ZnHg2Se3 (P1)

This crystal was derived from HgSe (P3221) by replacing 33.3% of the Hg by Zn in an ordered pattern.

How was it computed?
We optimised the atoms and lattice with plane-wave rev-vdW-DF2 in VASP. We then ran the hybrid HSE06+D3(BJ) (VASP) on the result. For comparison we relaxed it with the machine-learned potential PET-OMat-S+D3(BJ).

Computing times, on virtual CPUs of a shared AMD EPYC server
Method | k-points | One run
rev-vdW-DF2 (VASP) | 6×6×6 | 4 min on 12 CPUs
r2SCAN+D3(BJ) (VASP) | 6×6×6 | 7.7 min on 16 CPUs
HSE06+D3(BJ) (VASP) | 3×3×3 | 13 min on 16 CPUs
PET-OMat-S+D3(BJ) | n/a | under 1 s on 1 CPU
One run is the wall time to compute the 12-atom cell from scratch, at fixed geometry with those k-points, plus any analysis of its bands, orbitals and charges, which differs between methods.

Spin-orbit coupling is left out of the properties listed below, though the crystal holds Hg.

Where are the atoms?
The crystal is triclinic (P1). Its primitive cell in POSCAR format:
ZnHg2Se3
1.0
-4.2407 -0.074 0.0893
0.1283 7.2669 -0.1056
2.2617 -3.4562 -9.5855
Se Zn Hg
6 2 4
Direct
0.437 0.9288 0.853
0.9814 0.4348 0.8394
0.8438 0.8146 0.1548
0.3219 0.3506 0.1816
0.4741 0.0054 0.486
0.999 0.5277 0.4859
0.2389 0.6744 0.329
0.2196 0.78 0
0.82 0.161 0.3282
0.9682 0.9752 0.6673
0.5147 0.5173 0.6682
0.6816 0.3301 0.0067

What is known of its stability?
At 0 K, PET-OMat-S+D3(BJ) finds no imaginary vibration in a supercell of 24 atoms.

What does the calculation predict?
Band gap (eV): rev-vdW-DF2 gives 0.47, HSE06+D3(BJ) gives 1.06
Formation energy (eV/atom): rev-vdW-DF2 gives −0.264, PET-OMat-S+D3(BJ) gives −0.274
Volume per atom (Å³): rev-vdW-DF2 gives 24.61, PET-OMat-S+D3(BJ) gives 24.07
Bulk modulus (GPa): PET-OMat-S+D3(BJ) gives 43

In rev-vdW-DF2 the gap is indirect; the valence edge is mainly Se p; the conduction edge is mainly Se p.